Relaxed structures: Mg2SiO4

A uniaxial stress strained Mg2SiO4 along [111]. Positive strain is tensile. The atoms and the rest of the lattice relaxed, so that the only stress is the imposed one.

Mg2SiO4 (Fd-3m), relaxed in GAM (VASP):
{"group": "Fd-3m", "origin": 2, "cell": {"a": 8.133}, "sites": [["Mg", "16c", 0, 0, 0], ["O", "32e", 0.0065, 0.0065, 0.7435], ["Si", "8b", 0.125, 0.125, 0.625]]}

Mg2SiO4 (Fd-3m), -3% uniaxial strain along [111], relaxed in r2SCAN (VASP):
{"group": "R-3m", "cell": {"a": 5.732, "c": 13.528}, "sites": [["Mg", "3a", 0, 0, 0], ["Mg", "9d", 0, 0.5, 0.5], ["O", "6c", 0, 0, 0.2532], ["O", "18h", 0.0161, 0.5081, 0.2521], ["Si", "6c", 0, 0, 0.3754]]}

Mg2SiO4 (Fd-3m), -3% uniaxial strain along [111], relaxed in PBEsol (VASP):
{"group": "R-3m", "cell": {"a": 5.752, "c": 13.57}, "sites": [["Mg", "3a", 0, 0, 0], ["Mg", "9d", 0, 0.5, 0.5], ["O", "6c", 0, 0, 0.253], ["O", "18h", 0.0156, 0.5078, 0.252], ["Si", "6c", 0, 0, 0.3755]]}

Mg2SiO4 (Fd-3m), -3% uniaxial strain along [111], relaxed in GAM (VASP):
{"group": "R-3m", "cell": {"a": 5.787, "c": 13.664}, "sites": [["Mg", "3a", 0, 0, 0], ["Mg", "9d", 0, 0.5, 0.5], ["O", "6c", 0, 0, 0.254], ["O", "18h", 0.0186, 0.5093, 0.2525], ["Si", "6c", 0, 0, 0.3753]]}

Mg2SiO4 (Fd-3m), -3% uniaxial strain along [111], relaxed in LDA (Quantum ESPRESSO):
{"group": "R-3m", "cell": {"a": 5.693, "c": 13.429}, "sites": [["Mg", "3a", 0, 0, 0], ["Mg", "9d", 0, 0.5, 0.5], ["O", "6c", 0, 0, 0.2529], ["O", "18h", 0.0152, 0.5076, 0.2519], ["Si", "6c", 0, 0, 0.3755]]}

Mg2SiO4 (Fd-3m), -3% uniaxial strain along [111], relaxed in PBEsol+D3(BJ) (SIESTA):
{"group": "R-3m", "cell": {"a": 5.734, "c": 13.528}, "sites": [["Mg", "3a", 0, 0, 0], ["Mg", "9d", 0, 0.5, 0.5], ["O", "6c", 0, 0, 0.2526], ["O", "18h", 0.0144, 0.5072, 0.2519], ["Si", "6c", 0, 0, 0.3755]]}

Mg2SiO4 (Fd-3m), -1.5% uniaxial strain along [111], relaxed in r2SCAN (VASP):
{"group": "R-3m", "cell": {"a": 5.712, "c": 13.737}, "sites": [["Mg", "3a", 0, 0, 0], ["Mg", "9d", 0, 0.5, 0.5], ["O", "6c", 0, 0, 0.2544], ["O", "18h", 0.0155, 0.5078, 0.252], ["Si", "6c", 0, 0, 0.3752]]}

Mg2SiO4 (Fd-3m), -1.5% uniaxial strain along [111], relaxed in PBEsol (VASP):
{"group": "R-3m", "cell": {"a": 5.731, "c": 13.78}, "sites": [["Mg", "3a", 0, 0, 0], ["Mg", "9d", 0, 0.5, 0.5], ["O", "6c", 0, 0, 0.2542], ["O", "18h", 0.015, 0.5075, 0.2519], ["Si", "6c", 0, 0, 0.3752]]}

Mg2SiO4 (Fd-3m), -1.5% uniaxial strain along [111], relaxed in GAM (VASP):
{"group": "R-3m", "cell": {"a": 5.768, "c": 13.876}, "sites": [["Mg", "3a", 0, 0, 0], ["Mg", "9d", 0, 0.5, 0.5], ["O", "6c", 0, 0, 0.2553], ["O", "18h", 0.018, 0.509, 0.2523], ["Si", "6c", 0, 0, 0.3751]]}

Mg2SiO4 (Fd-3m), -1.5% uniaxial strain along [111], relaxed in LDA (Quantum ESPRESSO):
{"group": "R-3m", "cell": {"a": 5.672, "c": 13.637}, "sites": [["Mg", "3a", 0, 0, 0], ["Mg", "9d", 0, 0.5, 0.5], ["O", "6c", 0, 0, 0.2541], ["O", "18h", 0.0145, 0.5073, 0.2518], ["Si", "6c", 0, 0, 0.3753]]}

Mg2SiO4 (Fd-3m), -1.5% uniaxial strain along [111], relaxed in PBEsol+D3(BJ) (SIESTA):
{"group": "R-3m", "cell": {"a": 5.713, "c": 13.737}, "sites": [["Mg", "3a", 0, 0, 0], ["Mg", "9d", 0, 0.5, 0.5], ["O", "6c", 0, 0, 0.2538], ["O", "18h", 0.0138, 0.5069, 0.2517], ["Si", "6c", 0, 0, 0.3753]]}

Mg2SiO4 (Fd-3m), +1.5% uniaxial strain along [111], relaxed in r2SCAN (VASP):
{"group": "R-3m", "cell": {"a": 5.677, "c": 14.156}, "sites": [["Mg", "3a", 0, 0, 0], ["Mg", "9d", 0, 0.5, 0.5], ["O", "6c", 0, 0, 0.2568], ["O", "18h", 0.0144, 0.5072, 0.2518], ["Si", "6c", 0, 0, 0.3748]]}

Mg2SiO4 (Fd-3m), +1.5% uniaxial strain along [111], relaxed in PBEsol (VASP):
{"group": "R-3m", "cell": {"a": 5.693, "c": 14.2}, "sites": [["Mg", "3a", 0, 0, 0], ["Mg", "9d", 0, 0.5, 0.5], ["O", "6c", 0, 0, 0.2566], ["O", "18h", 0.0139, 0.5069, 0.2517], ["Si", "6c", 0, 0, 0.3748]]}

Mg2SiO4 (Fd-3m), +1.5% uniaxial strain along [111], relaxed in GAM (VASP):
{"group": "R-3m", "cell": {"a": 5.735, "c": 14.298}, "sites": [["Mg", "3b", 0, 0, 0.5], ["Mg", "9e", 0, 0.5, 0], ["O", "6c", 0, 0, 0.2422], ["O", "18h", 0.0168, 0.5084, 0.752], ["Si", "6c", 0, 0, 0.1251]]}

Mg2SiO4 (Fd-3m), +1.5% uniaxial strain along [111], relaxed in LDA (Quantum ESPRESSO):
{"group": "R-3m", "cell": {"a": 5.634, "c": 14.052}, "sites": [["Mg", "3a", 0, 0, 0], ["Mg", "9d", 0, 0.5, 0.5], ["O", "6c", 0, 0, 0.2564], ["O", "18h", 0.0134, 0.5067, 0.2517], ["Si", "6c", 0, 0, 0.3748]]}

Mg2SiO4 (Fd-3m), +1.5% uniaxial strain along [111], relaxed in PBEsol+D3(BJ) (SIESTA):
{"group": "R-3m", "cell": {"a": 5.676, "c": 14.155}, "sites": [["Mg", "3b", 0, 0, 0.5], ["Mg", "9e", 0, 0.5, 0], ["O", "6c", 0, 0, 0.2439], ["O", "18h", 0.0126, 0.5063, 0.7515], ["Si", "6c", 0, 0, 0.1252]]}

Mg2SiO4 (Fd-3m), +3% uniaxial strain along [111], relaxed in r2SCAN (VASP):
{"group": "R-3m", "cell": {"a": 5.661, "c": 14.365}, "sites": [["Mg", "3a", 0, 0, 0], ["Mg", "9d", 0, 0.5, 0.5], ["O", "6c", 0, 0, 0.258], ["O", "18h", 0.0139, 0.5069, 0.2516], ["Si", "6c", 0, 0, 0.3748]]}

Mg2SiO4 (Fd-3m), +3% uniaxial strain along [111], relaxed in PBEsol (VASP):
{"group": "R-3m", "cell": {"a": 5.677, "c": 14.41}, "sites": [["Mg", "3a", 0, 0, 0], ["Mg", "9d", 0, 0.5, 0.5], ["O", "6c", 0, 0, 0.2578], ["O", "18h", 0.0133, 0.5067, 0.2516], ["Si", "6c", 0, 0, 0.3747]]}

Mg2SiO4 (Fd-3m), +3% uniaxial strain along [111], relaxed in GAM (VASP):
{"group": "R-3m", "cell": {"a": 5.72, "c": 14.509}, "sites": [["Mg", "3b", 0, 0, 0.5], ["Mg", "9e", 0, 0.5, 0], ["O", "6c", 0, 0, 0.2408], ["O", "18h", 0.0163, 0.5082, 0.7518], ["Si", "6c", 0, 0, 0.125]]}

Mg2SiO4 (Fd-3m), +3% uniaxial strain along [111], relaxed in LDA (Quantum ESPRESSO):
{"group": "R-3m", "cell": {"a": 5.617, "c": 14.26}, "sites": [["Mg", "3a", 0, 0, 0], ["Mg", "9d", 0, 0.5, 0.5], ["O", "6c", 0, 0, 0.2576], ["O", "18h", 0.0129, 0.5064, 0.2515], ["Si", "6c", 0, 0, 0.3746]]}

Mg2SiO4 (Fd-3m), +3% uniaxial strain along [111], relaxed in PBEsol+D3(BJ) (SIESTA):
{"group": "R-3m", "cell": {"a": 5.66, "c": 14.364}, "sites": [["Mg", "3b", 0, 0, 0.5], ["Mg", "9e", 0, 0.5, 0], ["O", "6c", 0, 0, 0.2427], ["O", "18h", 0.012, 0.506, 0.7514], ["Si", "6c", 0, 0, 0.1253]]}

Mg2SiO4 (Fd-3m), +3% uniaxial strain along [111], other dimensions held, relaxed in r2SCAN (VASP):
{"group": "R-3m", "cell": {"a": 5.694, "c": 14.365}, "sites": [["Mg", "3b", 0, 0, 0.5], ["Mg", "9e", 0, 0.5, 0], ["O", "6c", 0, 0, 0.2421], ["O", "18h", 0.0146, 0.5073, 0.7517], ["Si", "6c", 0, 0, 0.1252]]}

Mg2SiO4 (Fd-3m), +3% uniaxial strain along [111], other dimensions held, relaxed in PBEsol (VASP):
{"group": "R-3m", "cell": {"a": 5.711, "c": 14.41}, "sites": [["Mg", "3b", 0, 0, 0.5], ["Mg", "9e", 0, 0.5, 0], ["O", "6c", 0, 0, 0.2423], ["O", "18h", 0.0141, 0.5071, 0.7517], ["Si", "6c", 0, 0, 0.1252]]}

Mg2SiO4 (Fd-3m), +3% uniaxial strain along [111], other dimensions held, relaxed in GAM (VASP):
{"group": "R-3m", "cell": {"a": 5.751, "c": 14.509}, "sites": [["Mg", "3a", 0, 0, 0], ["Mg", "9d", 0, 0.5, 0.5], ["O", "6c", 0, 0, 0.2591], ["O", "18h", 0.0171, 0.5085, 0.2519], ["Si", "6c", 0, 0, 0.375]]}

Mg2SiO4 (Fd-3m), +3% uniaxial strain along [111], other dimensions held, relaxed in LDA (Quantum ESPRESSO):
{"group": "R-3m", "cell": {"a": 5.652, "c": 14.26}, "sites": [["Mg", "3a", 0, 0, 0], ["Mg", "9d", 0, 0.5, 0.5], ["O", "6c", 0, 0, 0.2575], ["O", "18h", 0.0137, 0.5068, 0.2516], ["Si", "6c", 0, 0, 0.3747]]}

Mg2SiO4 (Fd-3m), +3% uniaxial strain along [111], other dimensions held, relaxed in PBEsol+D3(BJ) (SIESTA):
{"group": "R-3m", "cell": {"a": 5.693, "c": 14.364}, "sites": [["Mg", "3a", 0, 0, 0], ["Mg", "9d", 0, 0.5, 0.5], ["O", "6c", 0, 0, 0.2572], ["O", "18h", 0.0128, 0.5064, 0.2515], ["Si", "6c", 0, 0, 0.3748]]}
